Relaxed structures: Ca2SiO4

In Ca2SiO4, one Si atom in 5 was replaced by Mo or Ru. All runs used one cell of 35 atoms, in which the atoms and the lattice relaxed.

Ca2SiO4 (I4/mmm), relaxed in HSE12:
{"group": "I4/mmm", "cell": {"a": 3.558, "c": 11.607}, "sites": [["Ca", "4e", 0, 0, 0.3541], ["O", "4c", 0, 0.5, 0], ["O", "4e", 0, 0, 0.1549], ["Si", "2a", 0, 0, 0]]}

Mo substituting for Si in Ca2SiO4 (I4/mmm), 1 in 5, spin-polarized, relaxed in r2SCAN:
{"group": "I4/m", "cell": {"a": 8.147, "c": 11.696}, "sites": [["Ca", "4e", 0, 0, 0.3585], ["Ca", "16i", 0.1023, 0.6953, 0.1469], ["Mo", "2a", 0, 0, 0], ["O", "4c", 0, 0.5, 0], ["O", "4e", 0, 0, 0.1694], ["O", "8h", 0.0982, 0.1985, 0.5], ["O", "8h", 0.1108, 0.2155, 0], ["O", "16i", 0.0948, 0.7008, 0.3446], ["Si", "8h", 0.0941, 0.7016, 0.5]]}

Mo substituting for Si in Ca2SiO4 (I4/mmm), 1 in 5, spin-polarized, relaxed in PBEsol:
{"group": "I4/m", "cell": {"a": 8.138, "c": 11.63}, "sites": [["Ca", "4e", 0, 0, 0.3583], ["Ca", "16i", 0.102, 0.6955, 0.147], ["Mo", "2a", 0, 0, 0], ["O", "4c", 0, 0.5, 0], ["O", "4e", 0, 0, 0.1697], ["O", "8h", 0.0988, 0.1984, 0.5], ["O", "8h", 0.1103, 0.2148, 0], ["O", "16i", 0.0946, 0.7007, 0.3438], ["Si", "8h", 0.0941, 0.7016, 0.5]]}

Mo substituting for Si in Ca2SiO4 (I4/mmm), 1 in 5, spin-polarized, relaxed in r2SCAN+rVV10:
{"group": "I4/m", "cell": {"a": 8.124, "c": 11.67}, "sites": [["Ca", "4e", 0, 0, 0.3584], ["Ca", "16i", 0.1023, 0.6954, 0.1471], ["Mo", "2a", 0, 0, 0], ["O", "4c", 0, 0.5, 0], ["O", "4e", 0, 0, 0.1695], ["O", "8h", 0.0983, 0.1984, 0.5], ["O", "8h", 0.1108, 0.2155, 0], ["O", "16i", 0.0948, 0.7009, 0.3442], ["Si", "8h", 0.0939, 0.7017, 0.5]]}

Ru substituting for Si in Ca2SiO4 (I4/mmm), 1 in 5, spin-polarized, relaxed in r2SCAN:
{"group": "I4/m", "cell": {"a": 8.139, "c": 11.633}, "sites": [["Ca", "4e", 0, 0, 0.3581], ["Ca", "16i", 0.1014, 0.6964, 0.1457], ["O", "4c", 0, 0.5, 0], ["O", "4e", 0, 0, 0.1667], ["O", "8h", 0.0976, 0.1982, 0.5], ["O", "8h", 0.1108, 0.2134, 0], ["O", "16i", 0.0955, 0.7011, 0.3444], ["Ru", "2a", 0, 0, 0], ["Si", "8h", 0.0951, 0.7017, 0.5]]}

Ru substituting for Si in Ca2SiO4 (I4/mmm), 1 in 5, spin-polarized, relaxed in r2SCAN+rVV10:
{"group": "I4/m", "cell": {"a": 8.11, "c": 11.618}, "sites": [["Ca", "4e", 0, 0, 0.3579], ["Ca", "16i", 0.1013, 0.6968, 0.146], ["O", "4c", 0, 0.5, 0], ["O", "4e", 0, 0, 0.1671], ["O", "8h", 0.098, 0.1982, 0.5], ["O", "8h", 0.1104, 0.2134, 0], ["O", "16i", 0.0955, 0.7011, 0.3441], ["Ru", "2a", 0, 0, 0], ["Si", "8h", 0.0948, 0.7017, 0.5]]}

Ru substituting for Si in Ca2SiO4 (I4/mmm), 1 in 5, spin-polarized, relaxed in HSE12:
{"group": "I4/m", "cell": {"a": 8.112, "c": 11.606}, "sites": [["Ca", "4e", 0, 0, 0.358], ["Ca", "16i", 0.1018, 0.6958, 0.1456], ["O", "4c", 0, 0.5, 0], ["O", "4e", 0, 0, 0.1657], ["O", "8h", 0.0979, 0.1983, 0.5], ["O", "8h", 0.1101, 0.2128, 0], ["O", "16i", 0.0955, 0.7011, 0.3448], ["Ru", "2a", 0, 0, 0], ["Si", "8h", 0.0954, 0.7016, 0.5]]}

Ru substituting for Si in Ca2SiO4 (I4/mmm), 1 in 5, spin-polarized, relaxed in HSE06:
{"group": "I4/m", "cell": {"a": 8.131, "c": 11.625}, "sites": [["Ca", "4e", 0, 0, 0.358], ["Ca", "16i", 0.1017, 0.696, 0.1457], ["O", "4c", 0, 0.5, 0], ["O", "4e", 0, 0, 0.166], ["O", "8h", 0.098, 0.1983, 0.5], ["O", "8h", 0.11, 0.2127, 0], ["O", "16i", 0.0955, 0.701, 0.3448], ["Ru", "2a", 0, 0, 0], ["Si", "8h", 0.0954, 0.7016, 0.5]]}
